Relaxed structures: Ag2B2SeTe3

Biaxial strain was applied to Ag2B2SeTe3 in the (001) plane. Positive strain is tensile. Indices refer to the conventional cell of the ordered crystal (C2). The atoms and the rest of the lattice relaxed, so that the only stress is the imposed one.

Ag2B2SeTe3 (C2), relaxed in LDA (VASP):
{"group": "C2", "cell": {"a": 11.265, "b": 5.99, "c": 5.747, "beta": 117.39}, "sites": [["Ag", "4c", 0.1079, 0.0136, 0.8925], ["B", "4c", 0.1218, 0.4732, 0.3927], ["Se", "2b", 0, 0.2916, 0.5], ["Te", "2a", 0, 0.6486, 0], ["Te", "4c", 0.2365, 0.749, 0.683]]}

Ag2B2SeTe3 (C2), -1.5% biaxial strain in the (001) plane, relaxed in r2SCAN (our DFT code):
{"group": "C2", "cell": {"a": 11.225, "b": 6.06, "c": 6.004, "beta": 118.24}, "sites": [["Ag", "4c", 0.1124, 0.0159, 0.8961], ["B", "4c", 0.1203, 0.4727, 0.3884], ["Se", "2b", 0, 0.2955, 0.5], ["Te", "2a", 0, 0.6461, 0], ["Te", "4c", 0.2351, 0.7464, 0.6733]]}

Ag2B2SeTe3 (C2), -1.5% biaxial strain in the (001) plane, relaxed in PBEsol (our DFT code):
{"group": "C2", "cell": {"a": 11.112, "b": 5.967, "c": 5.882, "beta": 117.48}, "sites": [["Ag", "4c", 0.1083, 0.0189, 0.9025], ["B", "4c", 0.1214, 0.4715, 0.3923], ["Se", "2b", 0, 0.2869, 0.5], ["Te", "2a", 0, 0.6424, 0], ["Te", "4c", 0.2317, 0.7508, 0.6753]]}

Ag2B2SeTe3 (C2), -1.5% biaxial strain in the (001) plane, relaxed in LDA (VASP):
{"group": "C2", "cell": {"a": 11.095, "b": 5.9, "c": 5.807, "beta": 117.13}, "sites": [["Ag", "4c", 0.1076, 0.0189, 0.9016], ["B", "4c", 0.1216, 0.4715, 0.3932], ["Se", "2b", 0, 0.2848, 0.5], ["Te", "2a", 0, 0.6436, 0], ["Te", "4c", 0.2323, 0.7512, 0.6786]]}

Ag2B2SeTe3 (C2), +1.5% biaxial strain in the (001) plane, relaxed in r2SCAN (our DFT code):
{"group": "C2", "cell": {"a": 11.566, "b": 6.245, "c": 5.905, "beta": 119.41}, "sites": [["Ag", "4c", 0.1138, 0.0013, 0.8598], ["B", "4c", 0.1203, 0.4792, 0.3853], ["Se", "2b", 0, 0.3147, 0.5], ["Te", "2a", 0, 0.6609, 0], ["Te", "4c", 0.2491, 0.7376, 0.6876]]}

Ag2B2SeTe3 (C2), +1.5% biaxial strain in the (001) plane, relaxed in PBEsol (our DFT code):
{"group": "C2", "cell": {"a": 11.45, "b": 6.149, "c": 5.775, "beta": 118.25}, "sites": [["Ag", "4c", 0.1101, 0.0066, 0.8762], ["B", "4c", 0.1215, 0.4762, 0.3896], ["Se", "2b", 0, 0.3033, 0.5], ["Te", "2a", 0, 0.6551, 0], ["Te", "4c", 0.2427, 0.7438, 0.6861]]}

Ag2B2SeTe3 (C2), +1.5% biaxial strain in the (001) plane, relaxed in LDA (VASP):
{"group": "C2", "cell": {"a": 11.433, "b": 6.079, "c": 5.71, "beta": 118.1}, "sites": [["Ag", "4c", 0.1109, 0.0056, 0.8718], ["B", "4c", 0.1213, 0.4766, 0.3893], ["Se", "2b", 0, 0.3026, 0.5], ["Te", "2a", 0, 0.6593, 0], ["Te", "4c", 0.2442, 0.7427, 0.6899]]}

Ag2B2SeTe3 (C2), +3% biaxial strain in the (001) plane, relaxed in r2SCAN (our DFT code):
{"group": "C2", "cell": {"a": 11.676, "b": 6.337, "c": 5.845, "beta": 119.7}, "sites": [["Ag", "4c", 0.1105, 0.007, 0.3894], ["B", "4c", 0.1212, 0.5171, 0.858], ["Se", "2b", 0, 0.6746, 0.5], ["Te", "2a", 0, 0.3309, 0], ["Te", "4c", 0.2429, 0.7674, 0.1831]]}

Ag2B2SeTe3 (C2), +3% biaxial strain in the (001) plane, relaxed in PBEsol (our DFT code):
{"group": "C2", "cell": {"a": 11.54, "b": 6.239, "c": 5.735, "beta": 119.34}, "sites": [["Ag", "4c", 0.1073, 0.0086, 0.3953], ["B", "4c", 0.1226, 0.5162, 0.8608], ["Se", "2b", 0, 0.6743, 0.5], ["Te", "2a", 0, 0.3245, 0], ["Te", "4c", 0.2404, 0.7699, 0.1856]]}

Ag2B2SeTe3 (C2), +3% biaxial strain in the (001) plane, relaxed in LDA (VASP):
{"group": "C2", "cell": {"a": 11.482, "b": 6.169, "c": 5.661, "beta": 118.84}, "sites": [["Ag", "4c", 0.1063, 0.0097, 0.3985], ["B", "4c", 0.1229, 0.516, 0.8615], ["Se", "2b", 0, 0.6745, 0.5], ["Te", "2a", 0, 0.3204, 0], ["Te", "4c", 0.2393, 0.7709, 0.1876]]}

Ag2B2SeTe3 (C2), +3% biaxial strain in the (001) plane, other dimensions held, relaxed in r2SCAN (our DFT code):
{"group": "C2", "cell": {"a": 11.737, "b": 6.337, "c": 5.994, "beta": 119.41}, "sites": [["Ag", "4c", 0.1166, 0.0006, 0.8624], ["B", "4c", 0.1195, 0.4796, 0.3844], ["Se", "2b", 0, 0.3165, 0.5], ["Te", "2a", 0, 0.66, 0], ["Te", "4c", 0.2493, 0.7374, 0.6856]]}

Ag2B2SeTe3 (C2), +3% biaxial strain in the (001) plane, other dimensions held, relaxed in PBEsol (our DFT code):
{"group": "C2", "cell": {"a": 11.619, "b": 6.239, "c": 5.859, "beta": 118.42}, "sites": [["Ag", "4c", 0.1138, 0.0037, 0.8679], ["B", "4c", 0.1205, 0.4781, 0.3864], ["Se", "2b", 0, 0.3089, 0.5], ["Te", "2a", 0, 0.6598, 0], ["Te", "4c", 0.2466, 0.7398, 0.6879]]}

Ag2B2SeTe3 (C2), +3% biaxial strain in the (001) plane, other dimensions held, relaxed in LDA (VASP):
{"group": "C2", "cell": {"a": 11.603, "b": 6.169, "c": 5.784, "beta": 118.09}, "sites": [["Ag", "4c", 0.1137, 0.0036, 0.8658], ["B", "4c", 0.1206, 0.478, 0.3866], ["Se", "2b", 0, 0.3067, 0.5], ["Te", "2a", 0, 0.663, 0], ["Te", "4c", 0.2471, 0.7394, 0.6912]]}
